Relaxed structures: Y4O

Superlattices of Y4O and Y4N were built with (001) interfaces. Each has n planes of O and then n of N, and n was varied. Each stands free: its atoms and lattice relaxed, so the two kinds of layer share one in-plane lattice. The two pure crystals are given unstrained, in the same structure.

Y4O (C2/c), relaxed in PBEsol (VASP):
{"group": "C2/c", "cell": {"a": 11.544, "b": 5.158, "c": 10.248, "beta": 116.65}, "sites": [["O", "4e", 0, 0.2515, 0.25], ["Y", "8f", 0.1204, 0.0068, 0.1878], ["Y", "8f", 0.1214, 0.4959, 0.4337]]}

Y8ON (C2), 1 + 1 superlattice, relaxed in PBEsol (VASP):
{"group": "C2", "cell": {"a": 11.543, "b": 5.212, "c": 10.292, "beta": 116.53}, "sites": [["N", "2a", 0, 0.2592, 0], ["O", "2b", 0, 0.7447, 0.5], ["Y", "4c", 0.1181, 0.0128, 0.9359], ["Y", "4c", 0.1206, 0.5008, 0.6813], ["Y", "4c", 0.121, 0.9907, 0.4403], ["Y", "4c", 0.1234, 0.4938, 0.1849]]}

Y8ON (P-1), 2 + 2 superlattice, relaxed in PBEsol (VASP):
{"group": "P-1", "cell": {"a": 5.215, "b": 6.324, "c": 18.576, "alpha": 96.48, "beta": 90.02, "gamma": 114.3}, "sites": [["N", "2i", 0.1117, 0.2483, 0.3739], ["O", "2i", 0.3773, 0.7485, 0.1237], ["Y", "2i", 0.0191, 0.5538, 0.9071], ["Y", "2i", 0.0916, 0.6913, 0.7191], ["Y", "2i", 0.1529, 0.8127, 0.5343], ["Y", "2i", 0.2093, 0.9475, 0.3419], ["Y", "2i", 0.283, 0.0498, 0.1541], ["Y", "2i", 0.349, 0.1911, 0.9674], ["Y", "2i", 0.409, 0.3128, 0.786], ["Y", "2i", 0.4907, 0.4526, 0.5953]]}

Y4N (C2/c), relaxed in r2SCAN (VASP):
{"group": "C2/c", "cell": {"a": 10.065, "b": 5.9, "c": 10.177, "beta": 108.83}, "sites": [["N", "4e", 0, 0.0273, 0.75], ["Y", "8f", 0.0612, 0.261, 0.9299], ["Y", "8f", 0.18, 0.2148, 0.3104]]}

Y4N (C2/c), relaxed in PBEsol (VASP):
{"group": "C2/c", "cell": {"a": 9.78, "b": 5.802, "c": 9.905, "beta": 107.69}, "sites": [["N", "4e", 0, 0.0142, 0.75], ["Y", "8f", 0.0633, 0.2519, 0.9323], ["Y", "8f", 0.1832, 0.2309, 0.3108]]}
